Trigonal Ta2MoCrN4 from first principles

Ta2MoCrN4 was derived from Ta2NbVN4 (P3m1; itself made from TaN by substitution) by replacing V by Cr, then replacing Nb by Mo.

PBE: plane-wave DFT (GPAW), gave the structure
PET-OMat-S: machine-learned potential, relaxed for itself

Computing times, on virtual CPUs of a shared server
Method | k-points | One run
PBE (GPAW) | 14×14×4 | 2.2 min on 8 CPUs
PET-OMat-S | n/a | under 1 s on 1 CPU
One run is the wall time to compute the 8-atom cell from scratch, at fixed geometry with those k-points, plus any analysis of its bands, orbitals and charges, which differs between methods.

The density of states is a broadened average over interpolated bands, and can be 20% or more from the value at the Fermi level itself. The properties listed below are for a state without spin. Of similar compositions that were left so, about one in seven turned out to have a magnetic state that lies lower, so the missing moment may come from the set-up.

data_Ta2MoCrN4
_symmetry_space_group_name_H-M 'P3m1'
_symmetry_Int_Tables_number 156
_cell_length_a 3.151
_cell_length_b 3.151
_cell_length_c 11.264
_cell_angle_alpha 90
_cell_angle_beta 90
_cell_angle_gamma 120
loop_
_atom_site_label
_atom_site_fract_x
_atom_site_fract_y
_atom_site_fract_z
N1 0 0 0.1941
N2 0.3333 0.6667 0.4682
N3 0 0 0.6598
N4 0.3333 0.6667 0.9218
Cr1 0 0 0.4723
Mo1 0.3333 0.6667 0.2888
Ta1 0 0 0.02
Ta2 0.3333 0.6667 0.7451

Method | Formation energy (eV/atom) | Volume per atom (Å³) | Bulk modulus (GPa) | Density of states at E_F (states/eV per atom)
PBE | −0.547 | 12.10 | n/a | 0.37
PET-OMat-S | −0.596 | 12.16 | 212 | n/a

It has no band gap in PBE, and the states at the Fermi level are mainly Ta d and Cr d.

At 0 K, PET-OMat-S finds a vibration that is very soft or unstable.